Relaxed structures: HfPdNiAl

In HfPdNiAl, every Hf atom was replaced by Ti or Zr. Each began in the structure of HfPdNiAl, and the atoms and the lattice relaxed within its symmetry.

HfPdNiAl (P-6m2), relaxed in TM (VASP):
{"group": "P-6m2", "cell": {"a": 4.147, "c": 8.24}, "sites": [["Al", "2i", "2/3", "1/3", 0.2693], ["Hf", "1a", 0, 0, 0], ["Hf", "1d", "1/3", "2/3", 0.5], ["Ni", "2g", 0, 0, 0.3407], ["Pd", "2h", "1/3", "2/3", 0.1681]]}

TiPdNiAl (P-6m2), relaxed in PBEsol (VASP):
{"group": "P-6m2", "cell": {"a": 4.082, "c": 7.902}, "sites": [["Al", "2i", "2/3", "1/3", 0.2733], ["Ni", "2g", 0, 0, 0.3429], ["Pd", "2h", "1/3", "2/3", 0.1679], ["Ti", "1a", 0, 0, 0], ["Ti", "1d", "1/3", "2/3", 0.5]]}

TiPdNiAl (P-6m2), relaxed in TM (VASP):
{"group": "P-6m2", "cell": {"a": 4.087, "c": 7.922}, "sites": [["Al", "2i", "2/3", "1/3", 0.2748], ["Ni", "2g", 0, 0, 0.3426], ["Pd", "2h", "1/3", "2/3", 0.1681], ["Ti", "1a", 0, 0, 0], ["Ti", "1d", "1/3", "2/3", 0.5]]}

ZrPdNiAl (P-6m2), relaxed in PBEsol (VASP):
{"group": "P-6m2", "cell": {"a": 4.163, "c": 8.296}, "sites": [["Al", "2i", "2/3", "1/3", 0.267], ["Ni", "2g", 0, 0, 0.339], ["Pd", "2h", "1/3", "2/3", 0.1681], ["Zr", "1a", 0, 0, 0], ["Zr", "1d", "1/3", "2/3", 0.5]]}

ZrPdNiAl (P-6m2), relaxed in TM (VASP):
{"group": "P-6m2", "cell": {"a": 4.169, "c": 8.319}, "sites": [["Al", "2i", "2/3", "1/3", 0.2676], ["Ni", "2g", 0, 0, 0.3383], ["Pd", "2h", "1/3", "2/3", 0.1686], ["Zr", "1a", 0, 0, 0], ["Zr", "1d", "1/3", "2/3", 0.5]]}

TiPdNiAl (P-6m2), held on the lattice of HfPdNiAl, relaxed in r2SCAN (VASP):
{"group": "P-6m2", "cell": {"a": 4.152, "c": 8.308}, "sites": [["Al", "2i", "2/3", "1/3", 0.2732], ["Ni", "2g", 0, 0, 0.3437], ["Pd", "2h", "1/3", "2/3", 0.1677], ["Ti", "1a", 0, 0, 0], ["Ti", "1d", "1/3", "2/3", 0.5]]}

TiPdNiAl (P-6m2), held on the lattice of HfPdNiAl, relaxed in PBEsol (VASP):
{"group": "P-6m2", "cell": {"a": 4.143, "c": 8.236}, "sites": [["Al", "2i", "2/3", "1/3", 0.2723], ["Ni", "2g", 0, 0, 0.3437], ["Pd", "2h", "1/3", "2/3", 0.1675], ["Ti", "1a", 0, 0, 0], ["Ti", "1d", "1/3", "2/3", 0.5]]}

TiPdNiAl (P-6m2), held on the lattice of HfPdNiAl, relaxed in TM (VASP):
{"group": "P-6m2", "cell": {"a": 4.146, "c": 8.239}, "sites": [["Al", "2i", "2/3", "1/3", 0.2743], ["Ni", "2g", 0, 0, 0.3421], ["Pd", "2h", "1/3", "2/3", 0.1679], ["Ti", "1a", 0, 0, 0], ["Ti", "1d", "1/3", "2/3", 0.5]]}
